K4Cu2PSb (Amm2)

The starting structure is a calculated one from the Open Quantum Materials Database.

The geometry is from PBEsol (VASP, 500 eV cutoff) under symmetry constraints. Single-point runs followed with G0W0@r2SCAN (VASP). Values from the machine-learned potential PET-OMat-S follow a separate relaxation.

Computing times, on virtual CPUs of a shared AMD EPYC server
Method | k-points | One run
PBEsol (VASP) | 5×5×5 | not given
r2SCAN (VASP) | 5×5×5 | not given
TASK (GPAW) | 5×5×5 | 7.7 min on 2 CPUs
DSH (VASP) | 3×3×3 | not given
HSE06 (VASP) | 3×3×3 | not given
G0W0@r2SCAN (VASP) | 3×3×3 | not given
evGW@r2SCAN (VASP) | 2×2×2 | not given
PET-OMat-S | n/a | under 1 s on 1 CPU
One run is the wall time to compute the 8-atom cell from scratch, at fixed geometry with those k-points, plus any analysis of its bands, orbitals and charges, which differs between methods. One run of DSH (VASP) leaves out the run for its permittivity. Semilocal runs correct the energies, forces and stresses of HSE06 (VASP) for a coarse k-mesh, and a single run's time leaves them out.

The G0W0@r2SCAN k-mesh misses a band edge, which was reached by a step of 0.08 eV along the PBEsol bands. Spin-orbit coupling is left out of the properties listed below, though the crystal holds Sb. The formation energy's elemental references include orthorhombic P.

The crystal is orthorhombic (Amm2). Its primitive cell in extended XYZ format, in Å:
8
Lattice="6.0656 0 0 0 5.0775 3.7289 0 -5.0775 3.7289" pbc="T T T"
P 3.033 0 6.823
K 0 -3.447 3.694
K 0 3.447 3.694
K 3.033 1.775 2.255
K 3.033 -1.775 2.255
Cu 1.734 0 5.046
Cu 4.332 0 5.046
Sb 0 0 3.235

Property | PBEsol | G0W0@r2SCAN | PET-OMat-S
Band gap (eV) | 1.08 | 1.92 | n/a
Formation energy (eV/atom) | −0.300 | n/a | −0.337
Volume per atom (Å³) | 28.71 | n/a | 30.16
Bulk modulus (GPa) | 22 | n/a | 21
Harmonic-mean electron mass (m_e) | 0.406 | n/a | n/a
Shear modulus (GPa) | 9 | n/a | 10

In PBEsol the gap is indirect; the valence edge is mainly Cu d, P p and Sb p. evGW@r2SCAN tends to overestimate gaps. The self-consistent evGW@r2SCAN in the program VASP gives a band gap of 2.23 eV.

At 0 K, PBEsol finds no imaginary vibration at the zone centre.